Crystal record: Ta3Ru2Ti (P4/mmm)

Ta3Ru2Ti was built from Ta3Ru2Al (P4/mmm; itself made from TaRu by substitution) by replacing Al by Ti.

PBEsol: plane-wave DFT, gave the structure
MACE-MPA-0: machine-learned potential, relaxed for itself

Computing times, on virtual CPUs of a shared Intel Xeon (Granite Rapids) server
Method | k-points | One run
PBEsol | 13×13×4 | 51 s on 1 CPU
r2SCAN | 13×13×4 | 76 s on 1 CPU
MACE-MPA-0 | n/a | under 1 s on 1 CPU
One run is the wall time to compute the 6-atom cell from scratch, at fixed geometry with those k-points, plus any analysis of its bands, orbitals and charges, which differs between methods.

The plasma energy is the unscreened one, from the bands' slopes on the Fermi surface, which was sampled on a fine grid of its own, and not on the k-mesh. It is not the plasmon's energy, which is shifted by transitions between bands. Among metals that have been measured, Drude fits to optical data mostly come within 10% of such values for simple and noble metals. They are up to about 40% lower for transition metals and their compounds, and lower still for strongly correlated ones. The mean over directions is a root mean square. Spin-orbit coupling can matter with Ta: in tests on metals with 5d elements, it lowered the plasma energy by 5% typically and 17% at most. The resistivity is only the part that phonons cause in a perfect, ordered crystal, by the Boltzmann equation with harmonic phonons and no thermal expansion. In tests, half of 39 compounds measured 1.2 to 2 times PBEsol's, in part from their defects. A third measured more, carbides often several times as much, and a few somewhat less. Spin-orbit coupling is left out, and can matter with Ta: in tests with Ta, W, Re, Ir and Pt, leaving it out put the resistivity 4 to 36% low. The mean over directions is the inverse of the mean conductivity, and is near a polycrystal's value.

The crystal is tetragonal (P4/mmm). Its primitive cell in POSCAR format:
Ta3Ru2Ti
1.0
3.1387 0 0
0 3.1387 0
0 0 9.6598
Ti Ru Ta
1 2 3
Direct
0 0 0.5
0 0 0.8404
0 0 0.1596
0.5 0.5 0
0.5 0.5 0.3281
0.5 0.5 0.6719

Property | Method and value
Formation energy (eV/atom) | PBEsol gives −0.270, MACE-MPA-0 gives −0.294
Volume per atom (Å³) | PBEsol gives 15.86, MACE-MPA-0 gives 16.43
Resistivity from phonons at 300 K (mean over directions), in μΩ cm | PBEsol gives 38.4
Drude plasma energy (mean over directions), in eV | PBEsol gives 3.72

It has no band gap in PBEsol, and the states at the Fermi level are mainly Ta d and Ru d.

At 0 K, PBEsol finds no imaginary vibration in a supercell of 108 atoms.